Tetragonal Pt5NiPdSi2 from first principles

This crystal was built from Pt5NiGeSi2 (F222; itself made from Pt2Si by substitution) by replacing Ge by Pd.

We optimised the atoms and lattice with plane-wave r2SCAN in VASP, keeping the symmetry. For comparison we relaxed it with PBEsol (Quantum ESPRESSO), the machine-learned potential PET-OMat-S and BEEF-vdW (VASP).

Computing times, on virtual CPUs of a shared Intel Xeon server
Method | k-points | One run
r2SCAN (VASP) | 9×9×9 | not given
PBEsol (Quantum ESPRESSO) | 9×9×9 | 4.4 min on 16 CPUs
BEEF-vdW (VASP) | 9×9×9 | not given
PET-OMat-S | n/a | under 1 s on 1 CPU
One run is the wall time to compute the 9-atom cell from scratch, at fixed geometry with those k-points, plus any analysis of its bands, orbitals and charges, which differs between methods.

The properties listed below are for a state with no moment on Ni. BEEF-vdW is a GGA with nonlocal correlation for dispersion forces, fitted with surface chemistry in mind. The density of states is a broadened average over interpolated bands, and can be 20% or more from the value at the Fermi level itself.

Property | Method and value
Formation energy (eV/atom) | r2SCAN gives −0.393, PBEsol gives −0.350, PET-OMat-S gives −0.370, BEEF-vdW gives −0.334
Volume per atom (Å³) | r2SCAN gives 15.85, PBEsol gives 15.55, PET-OMat-S gives 16.17, BEEF-vdW gives 16.51
Bulk modulus (GPa) | PET-OMat-S gives 170
Density of states at E_F (states/eV per atom) | r2SCAN gives 0.63, PBEsol gives 0.66, BEEF-vdW gives 0.70

It has no band gap in r2SCAN, and the states at the Fermi level are mainly Pt d and Pd d.

At 0 K, PET-OMat-S finds no imaginary vibration in a supercell of 36 atoms.

The crystal is tetragonal (I-4m2). Its primitive cell in POSCAR format:
Pt5NiPdSi2
1.0
2.7492 2.7492 0
-2.7492 2.7492 0
2.7492 0 9.4354
Si Ni Pd Pt
2 1 1 5
Direct
0.1747 0.8253 0.6506
0.8253 0.1747 0.3494
0.75 0.75 0.5
0.5 0.5 0
0.25 0.25 0.5
0.401 0.099 0.198
0.8984 0.6016 0.2032
0.099 0.401 0.802
0.6016 0.8984 0.7968